LaCo9Si4 (I4/mcm)

The starting structure is Materials Project mp-568056.

Method
VASP relaxed the atoms and the lattice in PBE, with PBE PAW potentials (Si, Co, La), a 520 eV cutoff, Gaussian smearing of 0.1 eV and 5×5×5 k-points along the computed cell's own vectors. The spins are collinear and spin–orbit coupling is left out, so no moment has an orbital part. An atom's moment is the part within a sphere round it, so the atoms' moments needn't add up to the cell's. In a test, such moments on V to Ni lay typically 0.2 to 0.4 μB from measured ordered moments. In a test, a search of spin orders like the one below ended with antiparallel spins for three in four known antiferromagnets, and with parallel ones for seven in eight ferromagnets.

Computing times, on virtual CPUs of a shared server
Method | k-points | Work | Runs | Total CPU time
PBE (VASP) | 5×5×5 | 1 cell of 28 atoms, relaxed | 4 | 12 h
A total includes any relaxation, mostly from another method's geometry, and further runs for band edges, spin states, other properties or references, whose cells and meshes can differ.

The PBE formation energy is against the pure elements, each relaxed by the same method, and has no fitted corrections. In a test on known compounds, such values lay typically 0.05 eV per atom from measured enthalpies, and over 0.18 in one case of ten. It doesn't show whether the crystal is stable against other compounds.

Structure
The crystal is tetragonal, I4/mcm (No. 140), with a = 7.758 Å, c = 11.510 Å. These and the sites are of the conventional cell, and the computed one has 28 atoms.

Element | Site | Position | Spin moment in PBE (μB)
Si | 16l | 0.3314, 0.1686, 0.1209 | −0.02
Co | 16k | 0.0696, 0.1996, 0 | 0.94
Co | 16l | 0.1292, 0.3708, 0.1800 | 0.31
Co | 4d | 0, 1/2, 0 | 0.38
La | 4a | 0, 0, 1/4 | −0.05

Results
Property | Method and value
Net spin moment of the 28-atom cell | PBE gives 10.00 μB
Formation energy | PBE gives −0.479 eV/atom
Volume | PBE gives 12.37 Å³ per atom

In PBE the state given has parallel spins, and no gap or one of under 0.1 eV. Its spins started with sizes of 2.5 μB on Co. The crystal was first relaxed from a start with parallel spins, and two other patterns of signs were then tried at that geometry. The first state is the one given. The nearest other had no atom with a moment of 0.1 μB or more, with a net moment of 0.00 μB for this cell, and lay 20 meV per atom of Co above it. An order that wasn't tried may lie lower. The relaxation kept the symmetry of the atoms and their starting spins. Any distortions of under 0.02 Å were then averaged out.

Experiment
The measured lattice constant a is 7.833 Å at 300 K (Michor et al., 2004), while PBE gives 7.758 Å. The measured lattice constant c is 11.5657 Å at 300 K (Michor et al., 2004), while PBE gives 11.510 Å.